Relaxed structures: Li2AuGa

In Li2AuGa, one Li atom in 16 (next to 4 Ga and 4 Li) was replaced by Mn or Cd. All runs used one cell of 32 atoms, in which the atoms and the lattice relaxed.

Mn substituting for Li (next to 4 Ga and 4 Li) in Li2AuGa (F-43m), 1 in 16, spin-polarized, relaxed in PBEsol (GPAW):
{"group": "F-43m", "cell": {"a": 12.323}, "sites": [["Au", "4a", 0, 0, 0], ["Au", "4b", 0, 0, 0.5], ["Au", "24g", 0.0018, 0.25, 0.75], ["Ga", "16e", 0.1253, 0.1253, 0.1253], ["Ga", "16e", 0.1257, 0.1257, 0.6257], ["Li", "4c", 0.25, 0.25, 0.25], ["Li", "16e", 0.1231, 0.1231, 0.8769], ["Li", "16e", 0.1255, 0.1255, 0.3745], ["Li", "24f", 0, 0, 0.251], ["Mn", "4d", 0.25, 0.25, 0.75]]}

Cd substituting for Li (next to 4 Ga and 4 Li) in Li2AuGa (F-43m), 1 in 16, relaxed in PBEsol (GPAW):
{"group": "F-43m", "cell": {"a": 12.404}, "sites": [["Au", "4a", 0, 0, 0], ["Au", "4b", 0, 0, 0.5], ["Au", "24g", 0.002, 0.25, 0.25], ["Cd", "4d", 0.25, 0.25, 0.75], ["Ga", "16e", 0.1228, 0.1228, 0.6228], ["Ga", "16e", 0.1246, 0.1246, 0.1246], ["Li", "4c", 0.25, 0.25, 0.25], ["Li", "16e", 0.123, 0.123, 0.877], ["Li", "16e", 0.1252, 0.1252, 0.3748], ["Li", "24f", 0, 0, 0.2499]]}
